Relaxed structures: Cd6ZnTe7

In Cd6ZnTe7, every Zn atom was replaced by Be, Mn or Hg. Each began in the structure of Cd6ZnTe7, and the atoms and the lattice relaxed within its symmetry.

Cd6BeTe7 (R3m), relaxed in PBEsol (Quantum ESPRESSO):
{"group": "R3m", "cell": {"a": 4.508, "c": 77.834}, "sites": [["Be", "3a", 0, 0, 0.8575], ["Cd", "3a", 0, 0, 0.1466], ["Cd", "3a", 0, 0, 0.2838], ["Cd", "3a", 0, 0, 0.4309], ["Cd", "3a", 0, 0, 0.5681], ["Cd", "3a", 0, 0, 0.7152], ["Cd", "3a", 0, 0, 0.9995], ["Te", "3a", 0, 0, 0.0354], ["Te", "3a", 0, 0, 0.1828], ["Te", "3a", 0, 0, 0.3198], ["Te", "3a", 0, 0, 0.4668], ["Te", "3a", 0, 0, 0.6041], ["Te", "3a", 0, 0, 0.7511], ["Te", "3a", 0, 0, 0.8885]]}

Cd6MnTe7 (R3m), spin-polarized, relaxed in PBEsol (Quantum ESPRESSO):
{"group": "R3m", "cell": {"a": 4.58, "c": 78.096}, "sites": [["Cd", "3a", 0, 0, 0.1444], ["Cd", "3a", 0, 0, 0.2849], ["Cd", "3a", 0, 0, 0.4295], ["Cd", "3a", 0, 0, 0.57], ["Cd", "3a", 0, 0, 0.7146], ["Cd", "3a", 0, 0, 0.9998], ["Mn", "3a", 0, 0, 0.8565], ["Te", "3a", 0, 0, 0.0358], ["Te", "3a", 0, 0, 0.1806], ["Te", "3a", 0, 0, 0.3209], ["Te", "3a", 0, 0, 0.4655], ["Te", "3a", 0, 0, 0.606], ["Te", "3a", 0, 0, 0.7506], ["Te", "3a", 0, 0, 0.8909]]}

Cd6HgTe7 (R3m), relaxed in r2SCAN (VASP):
{"group": "R3m", "cell": {"a": 4.644, "c": 79.531}, "sites": [["Cd", "3a", 0, 0, 0], ["Cd", "3a", 0, 0, 0.1428], ["Cd", "3a", 0, 0, 0.2857], ["Cd", "3a", 0, 0, 0.4285], ["Cd", "3a", 0, 0, 0.5714], ["Cd", "3a", 0, 0, 0.7143], ["Hg", "3a", 0, 0, 0.8572], ["Te", "3a", 0, 0, 0.0357], ["Te", "3a", 0, 0, 0.1785], ["Te", "3a", 0, 0, 0.3215], ["Te", "3a", 0, 0, 0.4643], ["Te", "3a", 0, 0, 0.6072], ["Te", "3a", 0, 0, 0.75], ["Te", "3a", 0, 0, 0.893]]}

Cd6HgTe7 (R3m), relaxed in PBEsol (Quantum ESPRESSO):
{"group": "R3m", "cell": {"a": 4.603, "c": 78.792}, "sites": [["Cd", "3a", 0, 0, 0], ["Cd", "3a", 0, 0, 0.1427], ["Cd", "3a", 0, 0, 0.2858], ["Cd", "3a", 0, 0, 0.4285], ["Cd", "3a", 0, 0, 0.5715], ["Cd", "3a", 0, 0, 0.7143], ["Hg", "3a", 0, 0, 0.8571], ["Te", "3a", 0, 0, 0.0357], ["Te", "3a", 0, 0, 0.1784], ["Te", "3a", 0, 0, 0.3215], ["Te", "3a", 0, 0, 0.4642], ["Te", "3a", 0, 0, 0.6072], ["Te", "3a", 0, 0, 0.75], ["Te", "3a", 0, 0, 0.893]]}
